Relaxed structures: Cu3Mo13

Shear strain was applied to Cu3Mo13 between [100] and [001]. The strain is the decrease of the right angle between them, in hundredths of a radian. Indices refer to the conventional cell of the ordered crystal (Amm2). On the cubic axes of the simpler crystal in which Cu and Mo aren't told apart, [001] is of the type <110> and [100] is of the type <100>. Only the atoms relaxed in the strained cells.

Cu3Mo13 (Amm2), +0.75% shear strain between [100] and [001], relaxed in r2SCAN:
{"group": "Cm", "cell": {"a": 8.688, "b": 8.775, "c": 6.309, "beta": 90.43}, "sites": [["Cu", "2a", 0.018, 0, 0.9992], ["Cu", "2a", 0.2492, 0, 0.2457], ["Cu", "2a", 0.2501, 0, 0.7542], ["Mo", "2a", 0.0017, 0, 0.5003], ["Mo", "2a", 0.0039, 0.5, 0.5001], ["Mo", "2a", 0.0041, 0.5, 0.0007], ["Mo", "2a", 0.2534, 0.5, 0.7517], ["Mo", "2a", 0.2536, 0.5, 0.2482], ["Mo", "4b", 0.0025, 0.2512, 0.7487], ["Mo", "4b", 0.0027, 0.2508, 0.2513], ["Mo", "4b", 0.2531, 0.2533, 0], ["Mo", "4b", 0.2538, 0.2476, 0.5]]}

Cu3Mo13 (Amm2), +0.75% shear strain between [100] and [001], relaxed in PBEsol:
{"group": "Cm", "cell": {"a": 8.631, "b": 8.719, "c": 6.27, "beta": 90.43}, "sites": [["Cu", "2a", 0.019, 0, 0.9989], ["Cu", "2a", 0.2488, 0, 0.2466], ["Cu", "2a", 0.2502, 0, 0.7533], ["Mo", "2a", 0.0014, 0, 0.5005], ["Mo", "2a", 0.0037, 0.5, 0.5], ["Mo", "2a", 0.0041, 0.5, 0.0009], ["Mo", "2a", 0.2535, 0.5, 0.7522], ["Mo", "2a", 0.2538, 0.5, 0.2479], ["Mo", "4b", 0.0025, 0.251, 0.7488], ["Mo", "4b", 0.0028, 0.2505, 0.2512], ["Mo", "4b", 0.253, 0.2527, 0], ["Mo", "4b", 0.2534, 0.2477, 0.5]]}

Cu3Mo13 (Amm2), +1.5% shear strain between [100] and [001], relaxed in r2SCAN:
{"group": "Cm", "cell": {"a": 8.688, "b": 8.775, "c": 6.309, "beta": 90.86}, "sites": [["Cu", "2a", 0.0181, 0, 0.9984], ["Cu", "2a", 0.2487, 0, 0.2458], ["Cu", "2a", 0.2506, 0, 0.754], ["Mo", "2a", 0.0017, 0, 0.5006], ["Mo", "2a", 0.0039, 0.5, 0.5003], ["Mo", "2a", 0.004, 0.5, 0.0014], ["Mo", "2a", 0.2532, 0.5, 0.7517], ["Mo", "2a", 0.2537, 0.5, 0.2481], ["Mo", "4b", 0.0024, 0.2513, 0.7487], ["Mo", "4b", 0.0028, 0.2507, 0.2513], ["Mo", "4b", 0.2531, 0.2533, 0], ["Mo", "4b", 0.2538, 0.2476, 0.4999]]}

Cu3Mo13 (Amm2), +1.5% shear strain between [100] and [001], relaxed in PBEsol:
{"group": "Cm", "cell": {"a": 8.631, "b": 8.719, "c": 6.27, "beta": 90.86}, "sites": [["Cu", "2a", 0.0191, 0, 0.9977], ["Cu", "2a", 0.2482, 0, 0.2467], ["Cu", "2a", 0.2509, 0, 0.7531], ["Mo", "2a", 0.0014, 0, 0.501], ["Mo", "2a", 0.0037, 0.5, 0.4999], ["Mo", "2a", 0.0041, 0.5, 0.0017], ["Mo", "2a", 0.2533, 0.5, 0.7522], ["Mo", "2a", 0.2539, 0.5, 0.2479], ["Mo", "4b", 0.0024, 0.2512, 0.7488], ["Mo", "4b", 0.0029, 0.2503, 0.2511], ["Mo", "4b", 0.2529, 0.2527, 0], ["Mo", "4b", 0.2534, 0.2477, 0.4999]]}

Cu3Mo13 (Amm2), +2.25% shear strain between [100] and [001], relaxed in r2SCAN:
{"group": "Cm", "cell": {"a": 8.689, "b": 8.775, "c": 6.309, "beta": 91.29}, "sites": [["Cu", "2a", 0.0182, 0, 0.9976], ["Cu", "2a", 0.2483, 0, 0.2459], ["Cu", "2a", 0.2512, 0, 0.7539], ["Mo", "2a", 0.0017, 0, 0.501], ["Mo", "2a", 0.0039, 0.5, 0.5004], ["Mo", "2a", 0.004, 0.5, 0.0021], ["Mo", "2a", 0.2531, 0.5, 0.7516], ["Mo", "2a", 0.2539, 0.5, 0.248], ["Mo", "4b", 0.0022, 0.2515, 0.7487], ["Mo", "4b", 0.0029, 0.2505, 0.2512], ["Mo", "4b", 0.253, 0.2533, 0], ["Mo", "4b", 0.2538, 0.2477, 0.4999]]}

Cu3Mo13 (Amm2), +2.25% shear strain between [100] and [001], relaxed in PBEsol:
{"group": "Cm", "cell": {"a": 8.631, "b": 8.719, "c": 6.27, "beta": 91.29}, "sites": [["Cu", "2a", 0.0193, 0, 0.9965], ["Cu", "2a", 0.2476, 0, 0.2468], ["Cu", "2a", 0.2517, 0, 0.7528], ["Mo", "2a", 0.0014, 0, 0.5016], ["Mo", "2a", 0.0037, 0.5, 0.4999], ["Mo", "2a", 0.004, 0.5, 0.0026], ["Mo", "2a", 0.2532, 0.5, 0.7523], ["Mo", "2a", 0.2541, 0.5, 0.2479], ["Mo", "4b", 0.0022, 0.2515, 0.7489], ["Mo", "4b", 0.003, 0.25, 0.2511], ["Mo", "4b", 0.2529, 0.2526, 0], ["Mo", "4b", 0.2534, 0.2478, 0.4999]]}
